Cs2PbClI3Br2 (Fmm2)

Cs2PbClI3Br2 was modelled from Cs2GeClBr5 (I4mm) by replacing Ge by Pb, then replacing 60% of the Br by I in an ordered pattern.

How was it computed?
r2SCAN: meta-GGA DFT (our DFT code), gave the structure
HSE06: hybrid DFT (our DFT code), relaxed for itself
PBEsol: plane-wave DFT (our DFT code), relaxed for itself
HISS+SOC: hybrid DFT (our DFT code), at the r2SCAN geometry

Computing times, on virtual CPUs of a shared AMD EPYC server
Method | k-points | One run
r2SCAN (our DFT code) | 6×6×6 | 3.9 min on 1 CPU
r2SCAN (VASP) | 6×6×6 | not given
PBEsol (our DFT code) | 6×6×6 | 2.3 min on 1 CPU
r2SCAN+rVV10 (our DFT code) | 6×6×6 | 76 s on 2 CPUs
TASK (VASP) | 6×6×6 | not given
HISS+SOC (our DFT code) | 3×3×3 | 4.1 min on 6 CPUs
HSE06 (our DFT code) | 6×6×6 | 1.8 min on 12 CPUs
One run is the wall time to compute the 9-atom cell from scratch, at fixed geometry with those k-points, plus any analysis of its bands, orbitals and charges, which differs between methods.

A machine-learned potential finds that this structure, once disturbed, distorts and gains at least 77 meV per atom. The formation energy's elemental references include the Br2 molecule and the I2 molecule. HISS is a doubly range-separated hybrid on PBE, with exact exchange only at middle range.

What does the calculation predict?
Property | r2SCAN | HSE06 | PBEsol | HISS+SOC
Band gap (eV) | 0.00 | 0.61 | 0.00 | 0.45
Formation energy (eV/atom) | −1.315 | −1.158 | −1.173 | n/a
Volume per atom (Å³) | 42.08 | 43.67 | 39.28 | n/a
Harmonic-mean electron mass (m_e) | n/a | 0.273 | n/a | n/a

It has no band gap in r2SCAN.

What is known of its stability?
At 0 K, r2SCAN finds a vibration that is very soft or unstable.

Where are the atoms?
The crystal is orthorhombic, Fmm2 (No. 42), with a = 11.235 Å, b = 11.642 Å, c = 11.581 Å. Its sites are Cl 4a (0, 0, 0.0232); Pb 4a (0, 0, 0.2464); I 4a (0, 0, 0.5035), 8d (0.2613, 0, 0.2490); Br 8c (0, 0.2375, 0.2450); Cs 8b (1/4, 1/4, 0.0000). Pb has 2 Br at 2.76, 1 Cl at 2.59 and 3 I at 2.94 to 2.98 Å.